Relaxed structures: SiGa

The crystal structure of SiGa was changed from I-4m2 to wurtzite, rocksalt or zinc blende. The composition was held, and the atoms and the lattice relaxed within each structure's symmetry.

SiGa (P63mc), unstable to distortion according to a learned potential, relaxed in r2SCAN (VASP) (doubtful):
{"group": "P6_3mc", "cell": {"a": 3.714, "c": 7.098}, "sites": [["Ga", "2b", "1/3", "2/3", 0.0211], ["Si", "2b", "1/3", "2/3", 0.3549]]}

SiGa (P63mc), unstable to distortion according to a learned potential, relaxed in PBEsol (VASP):
{"group": "P6_3mc", "cell": {"a": 3.667, "c": 7.142}, "sites": [["Ga", "2b", "1/3", "2/3", 0.0225], ["Si", "2b", "1/3", "2/3", 0.3535]]}

SiGa (P63mc), unstable to distortion according to a learned potential, relaxed in PBE (GPAW):
{"group": "P6_3mc", "cell": {"a": 3.777, "c": 7.233}, "sites": [["Ga", "2b", "1/3", "2/3", 0.0208], ["Si", "2b", "1/3", "2/3", 0.3552]]}

SiGa (Fm-3m), unstable to distortion according to a learned potential, relaxed in r2SCAN (VASP):
{"group": "Fm-3m", "cell": {"a": 5.194}, "sites": [["Ga", "4a", 0, 0, 0], ["Si", "4b", 0, 0, 0.5]]}

SiGa (Fm-3m), unstable to distortion according to a learned potential, relaxed in PBEsol (VASP):
{"group": "Fm-3m", "cell": {"a": 5.168}, "sites": [["Ga", "4a", 0, 0, 0], ["Si", "4b", 0, 0, 0.5]]}

SiGa (Fm-3m), unstable to distortion according to a learned potential, relaxed in PBE (GPAW):
{"group": "Fm-3m", "cell": {"a": 5.267}, "sites": [["Ga", "4a", 0, 0, 0], ["Si", "4b", 0, 0, 0.5]]}

SiGa (F-43m), unstable to distortion according to a learned potential, relaxed in PBEsol (VASP):
{"group": "F-43m", "cell": {"a": 5.58}, "sites": [["Ga", "4a", 0, 0, 0], ["Si", "4d", 0.25, 0.25, 0.75]]}

SiGa (F-43m), unstable to distortion according to a learned potential, relaxed in PBE (GPAW):
{"group": "F-43m", "cell": {"a": 5.702}, "sites": [["Ga", "4a", 0, 0, 0], ["Si", "4d", 0.25, 0.25, 0.75]]}
